Relaxed structures: SrCa2LaNi

One point defect at a time was put into SrCa2LaNi: Ca vacancy; Ni vacancy. The perfect cell has 30 atoms. Its lattice was held, and the atoms relaxed.

SrCa2LaNi (P4/mmm), relaxed in PBEsol:
{"group": "P4/mmm", "cell": {"a": 5.725, "c": 5.288}, "sites": [["Ca", "2e", 0, 0.5, 0.5], ["La", "1c", 0.5, 0.5, 0], ["Ni", "1d", 0.5, 0.5, 0.5], ["Sr", "1a", 0, 0, 0]]}

A neutral Ca vacancy in SrCa2LaNi (P4/mmm), 30-atom cell, relaxed in r2SCAN:
29
Lattice="-5.8497 5.8497 0 5.8497 5.8497 0 0 -5.8497 -15.9865" pbc="T T T"
Sr -0.001 5.695 -15.96
Sr -0.001 -0.101 -15.872
La -2.913 2.809 -15.886
La 2.912 2.809 -15.886
Ni -2.848 2.816 -13.211
Ni 2.846 2.816 -13.211
Ca -0.001 2.899 -13.158
Ca -2.943 -0.114 -13.138
Ca 2.941 -0.114 -13.138
Sr -0.001 -3.198 -13.025
La -2.804 2.87 -10.548
La 2.802 2.87 -10.548
Sr -0.001 -0.065 -10.447
Ca -0.001 8.535 -8.061
Ca -0.001 2.961 -7.95
Ca -2.783 5.77 -8.004
Ca 2.781 5.77 -8.004
Ni -2.914 2.845 -7.937
Ni 2.912 2.845 -7.937
Sr -0.001 -0.115 -5.451
La -2.937 2.826 -5.283
La 2.936 2.826 -5.283
Sr -0.001 5.749 -5.126
Ni -2.932 2.818 -2.579
Ca -0.001 2.777 -2.593
Ni 2.93 2.818 -2.579
Ca -2.96 5.743 -2.601
Ca 2.958 5.743 -2.601
Ca -0.001 8.694 -2.6

A neutral Ca vacancy in SrCa2LaNi (P4/mmm), 30-atom cell, relaxed in PBEsol:
29
Lattice="-5.7247 5.7247 0 5.7247 5.7247 0 0 -5.7247 -15.8654" pbc="T T T"
Sr -0.001 -0.106 -15.764
La -2.858 2.748 -15.769
La 2.856 2.748 -15.769
Sr -0.001 5.579 -15.824
Ni -2.793 2.76 -13.115
Ca -0.001 2.829 -13.07
Ni 2.791 2.76 -13.115
Ca -2.875 -0.107 -13.042
Ca 2.873 -0.107 -13.042
Sr -0.001 -3.125 -12.929
La -2.738 2.814 -10.47
La 2.736 2.814 -10.47
Sr -0.001 -0.075 -10.364
Ca -0.001 8.348 -8
Ni -2.855 2.788 -7.871
Ni 2.853 2.788 -7.871
Ca -0.001 2.893 -7.88
Ca -2.726 5.649 -7.938
Ca 2.725 5.649 -7.938
Sr -0.001 -0.116 -5.412
La -2.88 2.764 -5.236
La 2.878 2.764 -5.236
Sr -0.001 5.622 -5.09
Ca -0.001 2.712 -2.579
Ni -2.867 2.757 -2.561
Ni 2.866 2.757 -2.561
Ca -2.901 5.619 -2.581
Ca 2.899 5.619 -2.581
Ca -0.001 8.511 -2.577

A neutral Ni vacancy in SrCa2LaNi (P4/mmm), 30-atom cell, relaxed in r2SCAN:
{"group": "I4/mmm", "cell": {"a": 8.273, "c": 31.973}, "sites": [["Ca", "8h", 0.2482, 0.2482, 0.5], ["Ca", "16m", 0.2487, 0.2487, 0.3331], ["La", "4e", 0, 0, 0.0885], ["La", "4e", 0, 0, 0.2495], ["La", "4e", 0, 0, 0.4173], ["Ni", "2b", 0, 0, 0.5], ["Ni", "4e", 0, 0, 0.1668], ["Ni", "4e", 0, 0, 0.3341], ["Sr", "4d", 0, 0.5, 0.25], ["Sr", "8g", 0, 0.5, 0.0835]]}

A neutral Ni vacancy in SrCa2LaNi (P4/mmm), 30-atom cell, relaxed in PBEsol:
{"group": "I4/mmm", "cell": {"a": 8.096, "c": 31.731}, "sites": [["Ca", "8h", 0.2484, 0.2484, 0.5], ["Ca", "16m", 0.2491, 0.2491, 0.3333], ["La", "4e", 0, 0, 0.0873], ["La", "4e", 0, 0, 0.2498], ["La", "4e", 0, 0, 0.4171], ["Ni", "2b", 0, 0, 0.5], ["Ni", "4e", 0, 0, 0.1666], ["Ni", "4e", 0, 0, 0.3339], ["Sr", "4d", 0, 0.5, 0.25], ["Sr", "8g", 0, 0.5, 0.0835]]}
